Relaxed structures: BiInS3

In BiInS3, every In atom was replaced by Al or Ga. Each began in the structure of BiInS3, and the atoms and the lattice relaxed within its symmetry.

BiGaS3 (R3c), held on the lattice of BiInS3, relaxed in PBEsol:
{"group": "R3c", "cell": {"a": 6.891, "c": 17.843}, "sites": [["Bi", "6a", 0, 0, 0.3542], ["Ga", "6a", 0, 0, 0.1355], ["S", "18b", 0.0148, 0.4103, 0.4201]]}
